Relaxed structures: AgInTe2

One point defect at a time was put into AgInTe2: In vacancy; Ag-on-In antisite; Te vacancy (next to 1 Ag and 3 In). The perfect cell has 28 atoms. Its lattice was held, and the atoms relaxed.

A neutral In vacancy in AgInTe2 (R3m), 28-atom cell, relaxed in PBE (VASP):
{"group": "R3", "cell": {"a": 12.335, "c": 22.462}, "sites": [["Ag", "3a", 0, 0, 0.4895], ["Ag", "9b", 0.0431, 0.8157, 0.1563], ["Ag", "9b", 0.1394, 0.4259, 0.4972], ["In", "9b", 0.0564, 0.8138, 0.6728], ["In", "9b", 0.1336, 0.424, 0.005], ["Te", "3a", 0, 0, 0.1161], ["Te", "3a", 0, 0, 0.6213], ["Te", "9b", 0.0433, 0.806, 0.2875], ["Te", "9b", 0.0463, 0.8099, 0.7979], ["Te", "9b", 0.1435, 0.4263, 0.13], ["Te", "9b", 0.1473, 0.4346, 0.625]]}

A neutral Ag-on-In antisite in AgInTe2 (R3m), 28-atom cell, relaxed in PBE (VASP):
{"group": "R3", "cell": {"a": 12.335, "c": 22.462}, "sites": [["Ag", "3a", 0, 0, 0.0043], ["Ag", "3a", 0, 0, 0.4903], ["Ag", "9b", 0.0454, 0.8117, 0.1567], ["Ag", "9b", 0.1413, 0.4261, 0.4929], ["In", "9b", 0.0539, 0.8118, 0.6739], ["In", "9b", 0.1374, 0.4243, 0.0062], ["Te", "3a", 0, 0, 0.127], ["Te", "3a", 0, 0, 0.622], ["Te", "9b", 0.046, 0.8072, 0.2882], ["Te", "9b", 0.0481, 0.8106, 0.7984], ["Te", "9b", 0.1437, 0.4273, 0.1305], ["Te", "9b", 0.1449, 0.4311, 0.6219]]}

A neutral Te vacancy (next to 1 Ag and 3 In) in AgInTe2 (R3m), 28-atom cell, relaxed in PBE (VASP):
{"group": "R3", "cell": {"a": 12.335, "c": 22.462}, "sites": [["Ag", "3a", 0, 0, 0.3274], ["Ag", "9b", 0.0488, 0.8108, 0.0159], ["Ag", "9b", 0.1453, 0.4332, 0.3518], ["In", "3a", 0, 0, 0.8632], ["In", "9b", 0.0393, 0.8473, 0.5296], ["In", "9b", 0.1463, 0.4288, 0.8627], ["Te", "3a", 0, 0, 0.9879], ["Te", "9b", 0.0465, 0.8079, 0.6557], ["Te", "9b", 0.0521, 0.8073, 0.1465], ["Te", "9b", 0.1397, 0.4272, 0.9879], ["Te", "9b", 0.1404, 0.4226, 0.4812]]}
